Relaxed structures: Cu2GaAlO4

Biaxial strain was applied to Cu2GaAlO4 in the (0001) plane. Positive strain is tensile. The atoms and the rest of the lattice relaxed, so that the only stress is the imposed one.

Cu2GaAlO4 (P-3m1), -1% biaxial strain in the (0001) plane, relaxed in PBEsol (VASP):
{"group": "P-3m1", "cell": {"a": 2.882, "c": 11.412}, "sites": [["Al", "1a", 0, 0, 0], ["Cu", "2d", "1/3", "2/3", 0.7537], ["Ga", "1b", 0, 0, 0.5], ["O", "2d", "1/3", "2/3", 0.5917], ["O", "2d", "1/3", "2/3", 0.9162]]}

Cu2GaAlO4 (P-3m1), -2% biaxial strain in the (0001) plane, relaxed in PBEsol (VASP):
{"group": "P-3m1", "cell": {"a": 2.853, "c": 11.454}, "sites": [["Al", "1a", 0, 0, 0], ["Cu", "2d", "1/3", "2/3", 0.7538], ["Ga", "1b", 0, 0, 0.5], ["O", "2d", "1/3", "2/3", 0.5923], ["O", "2d", "1/3", "2/3", 0.9158]]}

Cu2GaAlO4 (P-3m1), -3% biaxial strain in the (0001) plane, relaxed in PBEsol (VASP):
{"group": "P-3m1", "cell": {"a": 2.824, "c": 11.497}, "sites": [["Al", "1a", 0, 0, 0], ["Cu", "2d", "1/3", "2/3", 0.7539], ["Ga", "1b", 0, 0, 0.5], ["O", "2d", "1/3", "2/3", 0.5929], ["O", "2d", "1/3", "2/3", 0.9154]]}

Cu2GaAlO4 (P-3m1), -3% biaxial strain in the (0001) plane, other dimensions held, relaxed in PBEsol (VASP):
{"group": "P-3m1", "cell": {"a": 2.824, "c": 11.368}, "sites": [["Al", "1a", 0, 0, 0], ["Cu", "2d", "1/3", "2/3", 0.7539], ["Ga", "1b", 0, 0, 0.5], ["O", "2d", "1/3", "2/3", 0.5928], ["O", "2d", "1/3", "2/3", 0.9156]]}
